Relaxed structures: WS2

In WS2, a fraction x of the S atoms was replaced by Se. Every composition used one cell of 6 atoms with 4 of these sites, and the atoms and the lattice relaxed.

W2SeS3 (Cm), relaxed in PBE+D3(BJ) (VASP):
{"group": "Cm", "cell": {"a": 12.405, "b": 3.189, "c": 5.517, "beta": 98.39}, "sites": [["S", "2a", 0.1258, 0, 0.7075], ["S", "2a", 0.3704, 0.5, 0.6247], ["S", "2a", 0.3732, 0, 0.1244], ["Se", "2a", 0.1397, 0.5, 0.213], ["W", "2a", 0.4983, 0, 0.5021], ["W", "2a", 0.4988, 0.5, 0.997]]}

WSeS (Cm), relaxed in PBE+D3(BJ) (VASP):
{"group": "Cm", "cell": {"a": 12.591, "b": 3.222, "c": 5.562, "beta": 97.09}, "sites": [["S", "2a", 0.1212, 0.5, 0.8677], ["S", "2a", 0.3768, 0.5, 0.2985], ["Se", "2a", 0.1376, 0, 0.371], ["Se", "2a", 0.3602, 0, 0.7949], ["W", "2a", 0.4988, 0.5, 0.9993], ["W", "2a", 0.4992, 0, 0.4999]]}

WSeS (Cm), relaxed in rev-vdW-DF2 (CP2K):
{"group": "Cm", "cell": {"a": 12.996, "b": 3.247, "c": 5.606, "beta": 96.48}, "sites": [["S", "2a", 0.1172, 0.5, 0.8643], ["S", "2a", 0.3809, 0.5, 0.3018], ["Se", "2a", 0.1338, 0, 0.3677], ["Se", "2a", 0.364, 0, 0.7983], ["W", "2a", 0.4988, 0.5, 0.9994], ["W", "2a", 0.4992, 0, 0.4998]]}

WSe2 (R3m), relaxed in PBE+D3(BJ) (VASP):
{"group": "R3m", "cell": {"a": 3.285, "c": 19.144}, "sites": [["Se", "3a", 0, 0, 0.2461], ["Se", "3a", 0, 0, 0.422], ["W", "3a", 0, 0, 0.0006]]}

WSe2 (R3m), relaxed in rev-vdW-DF2 (CP2K):
{"group": "R3m", "cell": {"a": 3.318, "c": 19.881}, "sites": [["Se", "3a", 0, 0, 0.2491], ["Se", "3a", 0, 0, 0.4189], ["W", "3a", 0, 0, 0.0006]]}
